Relaxed structures: Sn2GeSi

Films of Sn2GeSi with (11-20) faces were cut to different thicknesses. Hydrogen caps every broken bond. Indices refer to the conventional cell of the ordered crystal (R3m). On the cubic axes of the simpler crystal in which Si and Ge aren't told apart, (11-20) is of the type {110}. The in-plane lattice was held at the bulk's, and all atoms relaxed.

The (11-20) surface of Sn2GeSi (R3m), 4.3 Å film, hydrogen-capped, relaxed in PBE (VASP):
16
Lattice="7.515 -0.0018 0 -2.5079 7.0914 0 0 0 18.0391" pbc="T T F"
H 5.489 1.466 6.524
H 0.441 4.965 6.553
H 4.451 4.792 6.725
H 1.941 1.322 6.768
Sn 6.3 0.887 7.944
Si 1.223 1.8 7.998
Sn 1.246 4.405 7.985
Ge 3.728 5.332 7.99
Ge 4.982 1.786 10.049
Si -0.031 5.346 10.041
Sn 2.5 0.86 10.055
Sn 5.046 4.433 10.095
H 5.705 1.247 11.314
H 0.687 4.867 11.272
H 1.695 1.419 11.486
H 4.235 5.012 11.515

The (11-20) surface of Sn2GeSi (R3m), 6.5 Å film, hydrogen-capped, relaxed in PBE (VASP):
20
Lattice="7.515 -0.0018 0 -2.5079 7.0914 0 0 0 20.2113" pbc="T T F"
H 5.489 1.488 6.536
H 0.415 4.962 6.579
H 4.441 4.789 6.699
H 1.953 1.324 6.779
Sn 6.303 0.887 7.95
Si 1.233 1.794 8.013
Sn 1.241 4.406 8.003
Ge 3.731 5.328 7.974
Sn 2.494 0.866 10.106
Ge 5.017 1.763 10.106
Sn 5.041 4.434 10.106
Si -0.005 5.325 10.106
Si 1.233 1.794 12.198
Sn 1.241 4.406 12.208
Ge 3.731 5.328 12.237
Sn 6.303 0.887 12.261
H 1.953 1.324 13.433
H 4.441 4.789 13.512
H 0.415 4.962 13.632
H 5.489 1.488 13.675

The (11-20) surface of Sn2GeSi (R3m), 8.7 Å film, hydrogen-capped, relaxed in PBE (VASP):
24
Lattice="7.515 -0.0018 0 -2.5079 7.0914 0 0 0 22.3834" pbc="T T F"
H 5.491 1.489 6.521
H 0.402 4.969 6.596
H 4.44 4.777 6.702
H 1.966 1.326 6.794
Sn 6.302 0.887 7.937
Si 1.229 1.796 8.02
Sn 1.24 4.409 8.013
Ge 3.73 5.329 7.972
Sn 2.485 0.872 10.124
Ge 5.016 1.761 10.099
Sn 5.039 4.435 10.111
Si -0.001 5.324 10.125
Sn 6.293 0.89 12.273
Si 1.253 1.778 12.259
Sn 1.231 4.418 12.26
Ge 3.762 5.307 12.285
Sn 2.494 0.863 14.371
Ge 4.984 1.784 14.411
Sn 5.048 4.433 14.447
Si -0.025 5.342 14.364
H 0.712 4.872 15.589
H 5.694 1.232 15.682
H 1.656 1.423 15.788
H 4.237 5.035 15.862
